Relaxed structures: ScBi

In ScBi, every Sc atom was replaced by Ti, Y or Lu. Each began in the structure of ScBi, and the atoms and the lattice relaxed within its symmetry.

TiBi (Fm-3m), relaxed in PBEsol (VASP):
{"group": "Fm-3m", "cell": {"a": 5.682}, "sites": [["Bi", "4a", 0, 0, 0], ["Ti", "4b", 0, 0, 0.5]]}

YBi (Fm-3m), relaxed in LDA (Quantum ESPRESSO):
{"group": "Fm-3m", "cell": {"a": 6.177}, "sites": [["Bi", "4a", 0, 0, 0], ["Y", "4b", 0, 0, 0.5]]}

LuBi (Fm-3m), relaxed in PBEsol (VASP):
{"group": "Fm-3m", "cell": {"a": 6.134}, "sites": [["Bi", "4a", 0, 0, 0], ["Lu", "4b", 0, 0, 0.5]]}

TiBi (Fm-3m), held on the lattice of ScBi, spin-polarized, relaxed in PBEsol (VASP):
{"group": "Fm-3m", "cell": {"a": 5.94}, "sites": [["Bi", "4a", 0, 0, 0], ["Ti", "4b", 0, 0, 0.5]]}
